Relaxed structures: ScNiNS

In ScNiNS, every Ni atom was replaced by Mn, Pd or Pt. Each began in the structure of ScNiNS, and the atoms and the lattice relaxed within its symmetry.

ScNiNS (P4/mmm), unstable to distortion according to a learned potential, relaxed in r2SCAN (VASP):
{"group": "P4/mmm", "cell": {"a": 3.196, "c": 5.056}, "sites": [["N", "1b", 0, 0, 0.5], ["Ni", "1a", 0, 0, 0], ["S", "1c", 0.5, 0.5, 0], ["Sc", "1d", 0.5, 0.5, 0.5]]}

ScNiNS (P4/mmm), unstable to distortion according to a learned potential, relaxed in LDA (GPAW):
{"group": "P4/mmm", "cell": {"a": 3.14, "c": 4.932}, "sites": [["N", "1b", 0, 0, 0.5], ["Ni", "1a", 0, 0, 0], ["S", "1c", 0.5, 0.5, 0], ["Sc", "1d", 0.5, 0.5, 0.5]]}

ScNiNS (P4/mmm), unstable to distortion according to a learned potential, relaxed in revTPSS (VASP):
{"group": "P4/mmm", "cell": {"a": 3.2, "c": 5.021}, "sites": [["N", "1b", 0, 0, 0.5], ["Ni", "1a", 0, 0, 0], ["S", "1c", 0.5, 0.5, 0], ["Sc", "1d", 0.5, 0.5, 0.5]]}

ScNiNS (P4/mmm), unstable to distortion according to a learned potential, relaxed in mBEEF (VASP):
{"group": "P4/mmm", "cell": {"a": 3.205, "c": 5.094}, "sites": [["N", "1b", 0, 0, 0.5], ["Ni", "1a", 0, 0, 0], ["S", "1c", 0.5, 0.5, 0], ["Sc", "1d", 0.5, 0.5, 0.5]]}

ScMnNS (P4/mmm), spin-polarized, unstable to distortion according to a learned potential, relaxed in PBEsol (VASP):
{"group": "P4/mmm", "cell": {"a": 3.251, "c": 4.934}, "sites": [["Mn", "1a", 0, 0, 0], ["N", "1b", 0, 0, 0.5], ["S", "1c", 0.5, 0.5, 0], ["Sc", "1d", 0.5, 0.5, 0.5]]}

ScMnNS (P4/mmm), spin-polarized, unstable to distortion according to a learned potential, relaxed in LDA (GPAW):
{"group": "P4/mmm", "cell": {"a": 3.205, "c": 4.838}, "sites": [["Mn", "1a", 0, 0, 0], ["N", "1b", 0, 0, 0.5], ["S", "1c", 0.5, 0.5, 0], ["Sc", "1d", 0.5, 0.5, 0.5]]}

ScMnNS (P4/mmm), spin-polarized, unstable to distortion according to a learned potential, relaxed in mBEEF (VASP):
{"group": "P4/mmm", "cell": {"a": 3.335, "c": 5.109}, "sites": [["Mn", "1a", 0, 0, 0], ["N", "1b", 0, 0, 0.5], ["S", "1c", 0.5, 0.5, 0], ["Sc", "1d", 0.5, 0.5, 0.5]]}

ScPdNS (P4/mmm), unstable to distortion according to a learned potential, relaxed in PBEsol (VASP):
{"group": "P4/mmm", "cell": {"a": 3.314, "c": 5.032}, "sites": [["N", "1b", 0, 0, 0.5], ["Pd", "1a", 0, 0, 0], ["S", "1c", 0.5, 0.5, 0], ["Sc", "1d", 0.5, 0.5, 0.5]]}

ScPdNS (P4/mmm), unstable to distortion according to a learned potential, relaxed in LDA (GPAW):
{"group": "P4/mmm", "cell": {"a": 3.287, "c": 4.976}, "sites": [["N", "1b", 0, 0, 0.5], ["Pd", "1a", 0, 0, 0], ["S", "1c", 0.5, 0.5, 0], ["Sc", "1d", 0.5, 0.5, 0.5]]}

ScPdNS (P4/mmm), unstable to distortion according to a learned potential, relaxed in mBEEF (VASP):
{"group": "P4/mmm", "cell": {"a": 3.33, "c": 5.125}, "sites": [["N", "1b", 0, 0, 0.5], ["Pd", "1a", 0, 0, 0], ["S", "1c", 0.5, 0.5, 0], ["Sc", "1d", 0.5, 0.5, 0.5]]}

ScPtNS (P4/mmm), unstable to distortion according to a learned potential, relaxed in PBEsol (VASP):
{"group": "P4/mmm", "cell": {"a": 3.33, "c": 5.053}, "sites": [["N", "1b", 0, 0, 0.5], ["Pt", "1a", 0, 0, 0], ["S", "1c", 0.5, 0.5, 0], ["Sc", "1d", 0.5, 0.5, 0.5]]}

ScPtNS (P4/mmm), unstable to distortion according to a learned potential, relaxed in LDA (GPAW):
{"group": "P4/mmm", "cell": {"a": 3.303, "c": 4.993}, "sites": [["N", "1b", 0, 0, 0.5], ["Pt", "1a", 0, 0, 0], ["S", "1c", 0.5, 0.5, 0], ["Sc", "1d", 0.5, 0.5, 0.5]]}

ScPtNS (P4/mmm), unstable to distortion according to a learned potential, relaxed in revTPSS (VASP):
{"group": "P4/mmm", "cell": {"a": 3.345, "c": 5.097}, "sites": [["N", "1b", 0, 0, 0.5], ["Pt", "1a", 0, 0, 0], ["S", "1c", 0.5, 0.5, 0], ["Sc", "1d", 0.5, 0.5, 0.5]]}

ScPtNS (P4/mmm), unstable to distortion according to a learned potential, relaxed in mBEEF (VASP):
{"group": "P4/mmm", "cell": {"a": 3.33, "c": 5.129}, "sites": [["N", "1b", 0, 0, 0.5], ["Pt", "1a", 0, 0, 0], ["S", "1c", 0.5, 0.5, 0], ["Sc", "1d", 0.5, 0.5, 0.5]]}

ScPdNS (P4/mmm), held on the lattice of ScNiNS, relaxed in r2SCAN (VASP):
{"group": "P4/mmm", "cell": {"a": 3.196, "c": 5.056}, "sites": [["N", "1b", 0, 0, 0.5], ["Pd", "1a", 0, 0, 0], ["S", "1c", 0.5, 0.5, 0], ["Sc", "1d", 0.5, 0.5, 0.5]]}

ScPdNS (P4/mmm), held on the lattice of ScNiNS, relaxed in PBEsol (VASP):
{"group": "P4/mmm", "cell": {"a": 3.173, "c": 4.993}, "sites": [["N", "1b", 0, 0, 0.5], ["Pd", "1a", 0, 0, 0], ["S", "1c", 0.5, 0.5, 0], ["Sc", "1d", 0.5, 0.5, 0.5]]}

ScPdNS (P4/mmm), held on the lattice of ScNiNS, relaxed in LDA (GPAW):
{"group": "P4/mmm", "cell": {"a": 3.14, "c": 4.932}, "sites": [["N", "1b", 0, 0, 0.5], ["Pd", "1a", 0, 0, 0], ["S", "1c", 0.5, 0.5, 0], ["Sc", "1d", 0.5, 0.5, 0.5]]}

ScPdNS (P4/mmm), held on the lattice of ScNiNS, relaxed in mBEEF (VASP):
{"group": "P4/mmm", "cell": {"a": 3.205, "c": 5.094}, "sites": [["N", "1b", 0, 0, 0.5], ["Pd", "1a", 0, 0, 0], ["S", "1c", 0.5, 0.5, 0], ["Sc", "1d", 0.5, 0.5, 0.5]]}
